Relaxed structures: Sn2GeSi5

In Sn2GeSi5, every Si atom was replaced by C or Pb. Each began in the structure of Sn2GeSi5, and the atoms and the lattice relaxed within its symmetry.

Sn2GeSi5 (P3m1), relaxed in LDA (GPAW):
{"group": "P3m1", "cell": {"a": 4.01, "c": 13.294}, "sites": [["Ge", "1b", "1/3", "2/3", 0.7275], ["Si", "1b", "1/3", "2/3", 0.0145], ["Si", "1b", "1/3", "2/3", 0.5472], ["Si", "1c", "2/3", "1/3", 0.2816], ["Si", "1c", "2/3", "1/3", 0.7847], ["Si", "1c", "2/3", "1/3", 0.962], ["Sn", "1b", "1/3", "2/3", 0.2085], ["Sn", "1c", "2/3", "1/3", 0.474]]}

Sn2GeSi5 (P3m1), relaxed in HISS (our DFT code):
{"group": "P3m1", "cell": {"a": 4.03, "c": 13.356}, "sites": [["Ge", "1b", "1/3", "2/3", 0.7263], ["Si", "1b", "1/3", "2/3", 0.0156], ["Si", "1b", "1/3", "2/3", 0.5464], ["Si", "1c", "2/3", "1/3", 0.2817], ["Si", "1c", "2/3", "1/3", 0.7841], ["Si", "1c", "2/3", "1/3", 0.9616], ["Sn", "1b", "1/3", "2/3", 0.2099], ["Sn", "1c", "2/3", "1/3", 0.4745]]}

Sn2GeC5 (P3m1), unstable to distortion according to a learned potential, relaxed in r2SCAN (our DFT code):
{"group": "P3m1", "cell": {"a": 3.289, "c": 10.799}, "sites": [["C", "1b", "1/3", "2/3", 0.5588], ["C", "1b", "1/3", "2/3", 0.9983], ["C", "1c", "2/3", "1/3", 0.2802], ["C", "1c", "2/3", "1/3", 0.8029], ["C", "1c", "2/3", "1/3", 0.9442], ["Ge", "1b", "1/3", "2/3", 0.7381], ["Sn", "1b", "1/3", "2/3", 0.1993], ["Sn", "1c", "2/3", "1/3", 0.4781]]}

Sn2GeC5 (P3m1), unstable to distortion according to a learned potential, relaxed in PBEsol (our DFT code):
{"group": "P3m1", "cell": {"a": 3.271, "c": 10.788}, "sites": [["C", "1b", "1/3", "2/3", 0.5592], ["C", "1b", "1/3", "2/3", 0.9974], ["C", "1c", "2/3", "1/3", 0.2802], ["C", "1c", "2/3", "1/3", 0.8039], ["C", "1c", "2/3", "1/3", 0.9451], ["Ge", "1b", "1/3", "2/3", 0.7385], ["Sn", "1b", "1/3", "2/3", 0.1982], ["Sn", "1c", "2/3", "1/3", 0.4775]]}

Sn2GeC5 (P3m1), unstable to distortion according to a learned potential, relaxed in LDA (GPAW):
{"group": "P3m1", "cell": {"a": 3.241, "c": 10.701}, "sites": [["C", "1b", "1/3", "2/3", 0.5581], ["C", "1b", "1/3", "2/3", 0.998], ["C", "1c", "2/3", "1/3", 0.28], ["C", "1c", "2/3", "1/3", 0.8044], ["C", "1c", "2/3", "1/3", 0.9458], ["Ge", "1b", "1/3", "2/3", 0.7383], ["Sn", "1b", "1/3", "2/3", 0.1983], ["Sn", "1c", "2/3", "1/3", 0.477]]}

Sn2GeC5 (P3m1), unstable to distortion according to a learned potential, relaxed in r2SCAN-L (VASP):
{"group": "P3m1", "cell": {"a": 3.303, "c": 10.824}, "sites": [["C", "1b", "1/3", "2/3", 0.5585], ["C", "1b", "1/3", "2/3", 0.9982], ["C", "1c", "2/3", "1/3", 0.28], ["C", "1c", "2/3", "1/3", 0.8032], ["C", "1c", "2/3", "1/3", 0.9445], ["Ge", "1b", "1/3", "2/3", 0.7384], ["Sn", "1b", "1/3", "2/3", 0.1991], ["Sn", "1c", "2/3", "1/3", 0.4781]]}

Sn2GeC5 (P3m1), unstable to distortion according to a learned potential, relaxed in HSE06 (our DFT code):
{"group": "P3m1", "cell": {"a": 3.27, "c": 10.765}, "sites": [["C", "1b", "1/3", "2/3", 0.5585], ["C", "1b", "1/3", "2/3", 0.9981], ["C", "1c", "2/3", "1/3", 0.28], ["C", "1c", "2/3", "1/3", 0.8031], ["C", "1c", "2/3", "1/3", 0.9449], ["Ge", "1b", "1/3", "2/3", 0.7383], ["Sn", "1b", "1/3", "2/3", 0.1992], ["Sn", "1c", "2/3", "1/3", 0.4779]]}

Sn2GeC5 (P3m1), unstable to distortion according to a learned potential, relaxed in HISS (our DFT code):
{"group": "P3m1", "cell": {"a": 3.245, "c": 10.696}, "sites": [["C", "1b", "1/3", "2/3", 0.5582], ["C", "1b", "1/3", "2/3", 0.9983], ["C", "1c", "2/3", "1/3", 0.28], ["C", "1c", "2/3", "1/3", 0.8026], ["C", "1c", "2/3", "1/3", 0.9453], ["Ge", "1b", "1/3", "2/3", 0.7381], ["Sn", "1b", "1/3", "2/3", 0.1995], ["Sn", "1c", "2/3", "1/3", 0.478]]}

Sn2GePb5 (P3m1), unstable to distortion according to a learned potential, relaxed in r2SCAN (our DFT code):
{"group": "P3m1", "cell": {"a": 4.728, "c": 15.578}, "sites": [["Ge", "1b", "1/3", "2/3", 0.7173], ["Pb", "1b", "1/3", "2/3", 0.0341], ["Pb", "1b", "1/3", "2/3", 0.5394], ["Pb", "1c", "2/3", "1/3", 0.2868], ["Pb", "1c", "2/3", "1/3", 0.7658], ["Pb", "1c", "2/3", "1/3", 0.9601], ["Sn", "1b", "1/3", "2/3", 0.2218], ["Sn", "1c", "2/3", "1/3", 0.4747]]}

Sn2GePb5 (P3m1), unstable to distortion according to a learned potential, relaxed in PBEsol (our DFT code):
{"group": "P3m1", "cell": {"a": 4.705, "c": 15.478}, "sites": [["Ge", "1b", "1/3", "2/3", 0.7181], ["Pb", "1b", "1/3", "2/3", 0.0339], ["Pb", "1b", "1/3", "2/3", 0.5398], ["Pb", "1c", "2/3", "1/3", 0.2868], ["Pb", "1c", "2/3", "1/3", 0.7649], ["Pb", "1c", "2/3", "1/3", 0.9595], ["Sn", "1b", "1/3", "2/3", 0.222], ["Sn", "1c", "2/3", "1/3", 0.475]]}

Sn2GePb5 (P3m1), unstable to distortion according to a learned potential, relaxed in LDA (GPAW):
{"group": "P3m1", "cell": {"a": 4.631, "c": 15.274}, "sites": [["Ge", "1b", "1/3", "2/3", 0.7178], ["Pb", "1b", "1/3", "2/3", 0.034], ["Pb", "1b", "1/3", "2/3", 0.5397], ["Pb", "1c", "2/3", "1/3", 0.2867], ["Pb", "1c", "2/3", "1/3", 0.7659], ["Pb", "1c", "2/3", "1/3", 0.9598], ["Sn", "1b", "1/3", "2/3", 0.2216], ["Sn", "1c", "2/3", "1/3", 0.4745]]}

Sn2GePb5 (P3m1), unstable to distortion according to a learned potential, relaxed in LAK (VASP):
{"group": "P3m1", "cell": {"a": 4.868, "c": 16.079}, "sites": [["Ge", "1b", "1/3", "2/3", 0.7165], ["Pb", "1b", "1/3", "2/3", 0.0343], ["Pb", "1b", "1/3", "2/3", 0.5389], ["Pb", "1c", "2/3", "1/3", 0.2866], ["Pb", "1c", "2/3", "1/3", 0.7664], ["Pb", "1c", "2/3", "1/3", 0.9611], ["Sn", "1b", "1/3", "2/3", 0.2218], ["Sn", "1c", "2/3", "1/3", 0.4743]]}

Sn2GePb5 (P3m1), unstable to distortion according to a learned potential, relaxed in HSE06 (our DFT code):
{"group": "P3m1", "cell": {"a": 4.721, "c": 15.527}, "sites": [["Ge", "1b", "1/3", "2/3", 0.7162], ["Pb", "1b", "1/3", "2/3", 0.034], ["Pb", "1b", "1/3", "2/3", 0.5378], ["Pb", "1c", "2/3", "1/3", 0.2855], ["Pb", "1c", "2/3", "1/3", 0.7683], ["Pb", "1c", "2/3", "1/3", 0.9623], ["Sn", "1b", "1/3", "2/3", 0.2222], ["Sn", "1c", "2/3", "1/3", 0.4738]]}

Sn2GePb5 (P3m1), unstable to distortion according to a learned potential, relaxed in HISS (our DFT code):
{"group": "P3m1", "cell": {"a": 4.682, "c": 15.394}, "sites": [["Ge", "1b", "1/3", "2/3", 0.7162], ["Pb", "1b", "1/3", "2/3", 0.0335], ["Pb", "1b", "1/3", "2/3", 0.5378], ["Pb", "1c", "2/3", "1/3", 0.2855], ["Pb", "1c", "2/3", "1/3", 0.7688], ["Pb", "1c", "2/3", "1/3", 0.9625], ["Sn", "1b", "1/3", "2/3", 0.2218], ["Sn", "1c", "2/3", "1/3", 0.4739]]}
